SrMgHfTiO6 (Pmm2)

This crystal was modelled from Ba2HfTiO6 (Pm; itself made from BaTiO3 by substitution) by replacing Ba by Sr, then replacing 50% of the Sr by Mg in an ordered pattern.

Method
We optimised the atoms and lattice with plane-wave PBEsol in Quantum ESPRESSO, keeping the symmetry. We then ran local-orbital PBE+U (SIESTA; U = 2.5 eV on Ti 3d) on the result. For comparison we relaxed it with the machine-learned potential SevenNet-l3i5.

Computing times, on virtual CPUs of a shared server
Method | k-points | One run
PBEsol (Quantum ESPRESSO) | 6×5×5 | 2.3 min on 6 CPUs
PBE+U (SIESTA) | 6×5×5 | not given
LAK (VASP) | 6×5×5 | not given
SevenNet-l3i5 | n/a | under 1 s on 1 CPU
One run is the wall time to compute the 10-atom cell from scratch, at fixed geometry with those k-points, plus any analysis of its bands, orbitals and charges, which differs between methods.

An atom moved by 1.0 Å as the cell relaxed, so its bonds may not be those that it was built with. A machine-learned potential finds that this structure, once disturbed, distorts and gains at least 61 meV per atom.

Structure
Orthorhombic, Pmm2 (No. 25), with a = 5.559 Å, b = 5.613 Å, c = 4.180 Å
O 1c (1/2, 0, 0.938), 4i (0.254, 0.239, 0.430), 1b (0, 1/2, 0.970)
Ti 1c (1/2, 0, 0.521)
Mg 1a (0, 0, 0.269)
Sr 1d (1/2, 1/2, 0.025)
Hf 1b (0, 1/2, 0.498)

Stability
At 0 K, SevenNet-l3i5 finds it unstable, with imaginary vibration in a supercell of 80 atoms (down to 107i cm⁻¹).

Properties
Property | Method and value
Band gap (eV) | PBEsol gives 2.67, PBE+U gives 2.96
Formation energy (eV/atom) | PBEsol gives −3.120, SevenNet-l3i5 gives −3.031
Volume per atom (Å³) | PBEsol gives 13.04, SevenNet-l3i5 gives 13.60
Bulk modulus (GPa) | SevenNet-l3i5 gives 87
Harmonic-mean electron mass (m_e) | PBE+U gives 0.787
Harmonic-mean hole mass (m_e) | PBE+U gives 1.71

In PBEsol the gap is indirect; the valence edge is mainly O p; the conduction edge is mainly Ti d.